Computed properties of Y3BiMo4N12 (C2)

Y3BiMo4N12 was modelled from YMoN3 (C2/c) by replacing 25% of the Y by Bi in an ordered pattern.

We optimised the atoms and lattice with plane-wave r2SCAN in VASP, keeping the symmetry. We then ran the hybrid HSE06 (VASP) on the result. For comparison we relaxed it with PBEsol (VASP).

Computing times, on virtual CPUs of a shared Intel Xeon server
Method | k-points | One run
r2SCAN (VASP) | 3×3×4 | 7 min on 2 CPUs
PBEsol (VASP) | 3×3×4 | 7.2 min on 1 CPU
DSH (VASP) | 2×2×2 | 12 min on 8 CPUs
HSE06 (VASP) | 2×2×2 | 11 min on 8 CPUs
One run is the wall time to compute the 20-atom cell from scratch, at fixed geometry with those k-points, plus any analysis of its bands, orbitals and charges, which differs between methods. One run of DSH (VASP) leaves out the run for its permittivity.

Spin-orbit coupling is left out of the properties listed below, though the crystal holds Bi. Optical values are for the mean permittivity over polarisations, from direct transitions, broadened by 0.1 eV or more, and lack excitons, local fields and phonons. They have a k-mesh of their own (4×4×6), which can leave them a few per cent off. For HSE06 they come from the transitions of r2SCAN, all moved by the difference between the direct gaps, which can jump by a few tenths of an eV where that gap changes its k-point or its bands. The onset of absorption is not the band gap. In tests on known crystals, it was typically 23% too low in PBEsol and 8% too low in r2SCAN, but 9% too high with the hybrid HSE06. In tests on transparent crystals, the index at 589 nm was typically 11% too high in PBEsol and 6% too high in r2SCAN, and 3 or 4% off with the hybrid HSE06.

data_Y3BiMo4N12
_symmetry_space_group_name_H-M 'C2'
_symmetry_Int_Tables_number 5
_cell_length_a 11.033
_cell_length_b 9.418
_cell_length_c 6.196
_cell_angle_alpha 90
_cell_angle_beta 110.29
_cell_angle_gamma 90
loop_
_atom_site_label
_atom_site_fract_x
_atom_site_fract_y
_atom_site_fract_z
N1 0.3871 0.6139 0.0876
N2 0.3839 0.3779 0.6038
N3 0.1282 0.2443 0.3933
N4 0.3669 0.2589 0.1035
N5 0.14 0.4934 0.7041
N6 0.1431 0.5093 0.2066
Bi1 0 0.0875 0.5
Y1 0 0.9126 0
Y2 0 0.6949 0.5
Y3 0 0.3067 0
Mo1 0.208 0.4078 0.4867
Mo2 0.291 0.0937 0.0157

Property | r2SCAN | HSE06 | PBEsol
Band gap (eV) | 1.71 | 2.22 | 1.58
Formation energy (eV/atom) | −0.868 | n/a | −0.765
Volume per atom (Å³) | 15.10 | n/a | 14.57
Onset of strong absorption (10 per μm), in eV | 2.08 | 2.59 | 1.85
Reflectance at 589 nm (%) | 34.7 | 27.8 | 35.5
Refractive index at 589 nm | 3.79 | 3.23 | 3.75

In r2SCAN the gap is indirect.

Its r2SCAN energy of mixing from YMoN3 and BiMoN3 in the C2/c structure is +14 meV/atom.